Relaxed structures: GaAl3P2As2

In GaAl3P2As2, every Ga atom was replaced by B or In. Each began in the structure of GaAl3P2As2, and the atoms and the lattice relaxed within its symmetry.

GaAl3P2As2 (Pmm2), relaxed in PBE (VASP):
{"group": "Pmm2", "cell": {"a": 3.975, "b": 3.975, "c": 11.233}, "sites": [["Al", "1a", 0, 0, 0.0044], ["Al", "1a", 0, 0, 0.5048], ["Al", "1d", 0.5, 0.5, 0.7455], ["As", "1b", 0, 0.5, 0.3757], ["As", "1b", 0, 0.5, 0.875], ["Ga", "1d", 0.5, 0.5, 0.2454], ["P", "1c", 0.5, 0, 0.1241], ["P", "1c", 0.5, 0, 0.6251]]}

GaAl3P2As2 (Pmm2), relaxed in PBEsol (GPAW):
{"group": "Pmm2", "cell": {"a": 3.947, "b": 3.949, "c": 11.152}, "sites": [["Al", "1a", 0, 0, 0.0042], ["Al", "1a", 0, 0, 0.5045], ["Al", "1d", 0.5, 0.5, 0.7457], ["As", "1b", 0, 0.5, 0.3757], ["As", "1b", 0, 0.5, 0.875], ["Ga", "1d", 0.5, 0.5, 0.2459], ["P", "1c", 0.5, 0, 0.124], ["P", "1c", 0.5, 0, 0.625]]}

BAl3P2As2 (Pmm2), relaxed in PBE (VASP):
{"group": "Pmm2", "cell": {"a": 3.761, "b": 3.788, "c": 11.047}, "sites": [["Al", "1a", 0, 0, 0.5105], ["Al", "1a", 0, 0, 0.9795], ["Al", "1d", 0.5, 0.5, 0.2542], ["As", "1c", 0.5, 0, 0.1174], ["As", "1c", 0.5, 0, 0.6506], ["B", "1d", 0.5, 0.5, 0.7545], ["P", "1b", 0, 0.5, 0.3831], ["P", "1b", 0, 0.5, 0.8502]]}

InAl3P2As2 (Pmm2), relaxed in PBE (VASP):
{"group": "Pmm2", "cell": {"a": 4.038, "b": 4.052, "c": 11.47}, "sites": [["Al", "1a", 0, 0, 0.5138], ["Al", "1a", 0, 0, 0.995], ["Al", "1d", 0.5, 0.5, 0.7455], ["As", "1b", 0, 0.5, 0.3912], ["As", "1b", 0, 0.5, 0.8705], ["In", "1d", 0.5, 0.5, 0.2453], ["P", "1c", 0.5, 0, 0.1089], ["P", "1c", 0.5, 0, 0.6299]]}

InAl3P2As2 (Pmm2), held on the lattice of GaAl3P2As2, relaxed in PBE (VASP):
{"group": "Pmm2", "cell": {"a": 3.976, "b": 3.976, "c": 11.234}, "sites": [["Al", "1a", 0, 0, 0.5142], ["Al", "1a", 0, 0, 0.995], ["Al", "1d", 0.5, 0.5, 0.7455], ["As", "1b", 0, 0.5, 0.3914], ["As", "1b", 0, 0.5, 0.8703], ["In", "1d", 0.5, 0.5, 0.2454], ["P", "1c", 0.5, 0, 0.1084], ["P", "1c", 0.5, 0, 0.6298]]}
